Computed properties of Ba4Si3O10 (I4/mmm)

This crystal was built from Ba4Sn3O10 (I4/mmm) by replacing Sn by Si.

The geometry is from r2SCAN (our DFT code, 500 eV cutoff) under symmetry constraints. Single-point runs followed with G0W0@PBEsol (VASP). Values from PBEsol (our DFT code) follow a separate relaxation.

Computing times, on virtual CPUs of a shared AMD EPYC server
Method | k-points | One run
r2SCAN (our DFT code) | 7×7×7 | 87 s on 1 CPU
r2SCAN (VASP) | 7×7×7 | not given
PBEsol (our DFT code) | 7×7×7 | 47 s on 1 CPU
LAK (VASP) | 7×7×7 | not given
HSE06 (our DFT code) | 4×4×4 | 41 s on 2 CPUs
G0W0@PBEsol (VASP) | 4×4×4 | not given
One run is the wall time to compute the 17-atom cell from scratch, at fixed geometry with those k-points, plus any analysis of its bands, orbitals and charges, which differs between methods.

A machine-learned potential finds that this structure, once disturbed, distorts and gains at least 345 meV per atom. The G0W0@PBEsol gap is rough, as its basis and k-mesh aren't fully converged.

The crystal is tetragonal (I4/mmm). Its primitive cell in POSCAR format:
Ba4Si3O10
1.0
0 -3.8302 0
-3.8302 0 0
1.9151 -1.9151 -14.0726
O Si Ba
10 3 4
Direct
0.5 0 0
0 0.5 0
0.0663 0.9337 0.8675
0.9337 0.0663 0.1325
0.1951 0.8049 0.6098
0.8049 0.1951 0.3902
0.6337 0.8663 0.7326
0.3663 0.1337 0.2674
0.1337 0.3663 0.7326
0.8663 0.6337 0.2674
0 0 0
0.1332 0.8668 0.7336
0.8668 0.1332 0.2664
0.2996 0.7004 0.4009
0.7004 0.2996 0.5991
0.4334 0.5666 0.1332
0.5666 0.4334 0.8668

Band gap (eV): r2SCAN gives 3.06, G0W0@PBEsol gives 3.99, PBEsol gives 2.47
Formation energy (eV/atom): r2SCAN gives −2.798, PBEsol gives −2.723
Volume per atom (Å³): r2SCAN gives 12.14, PBEsol gives 11.96
Bulk modulus (GPa): PBEsol gives 136

In r2SCAN the gap is indirect; the valence edge is mainly O p; the conduction edge is mainly Si s and O s.

At 0 K, PBEsol finds it unstable, with imaginary vibration at the zone centre (down to 103i cm⁻¹).